Relaxed structures: Sr2NbTiO6

Shear strain was applied to Sr2NbTiO6 between [110] and [001]. The strain is the decrease of the right angle between them, in hundredths of a radian. Indices refer to the conventional cell of the ordered crystal (P4/mmm). Only the atoms relaxed in the strained cells.

Sr2NbTiO6 (P4/mmm), +2.25% shear strain between [110] and [001], relaxed in LDA (VASP):
{"group": "C2/m", "cell": {"a": 5.561, "b": 5.56, "c": 7.852, "beta": 91.29}, "sites": [["Nb", "2a", 0, 0, 0], ["O", "4e", 0.25, 0.25, 0], ["O", "4f", 0.25, 0.25, 0.5], ["O", "4i", 0.0001, 0, 0.7479], ["Sr", "4i", 0.0016, 0.5, 0.7342], ["Ti", "2c", 0, 0, 0.5]]}

Sr2NbTiO6 (P4/mmm), +4.5% shear strain between [110] and [001], relaxed in LDA (VASP):
{"group": "C2/m", "cell": {"a": 5.562, "b": 5.56, "c": 7.853, "beta": 92.58}, "sites": [["Nb", "2a", 0, 0, 0], ["O", "4e", 0.25, 0.25, 0], ["O", "4f", 0.25, 0.25, 0.5], ["O", "4i", 0.0003, 0, 0.7479], ["Sr", "4i", 0.0032, 0.5, 0.7341], ["Ti", "2c", 0, 0, 0.5]]}

Sr2NbTiO6 (P4/mmm), +6.75% shear strain between [110] and [001], relaxed in LDA (VASP):
{"group": "C2/m", "cell": {"a": 5.563, "b": 5.56, "c": 7.856, "beta": 93.87}, "sites": [["Nb", "2a", 0, 0, 0], ["O", "4e", 0.25, 0.25, 0], ["O", "4f", 0.25, 0.25, 0.5], ["O", "4i", 0.0004, 0, 0.7479], ["Sr", "4i", 0.0047, 0.5, 0.7339], ["Ti", "2c", 0, 0, 0.5]]}
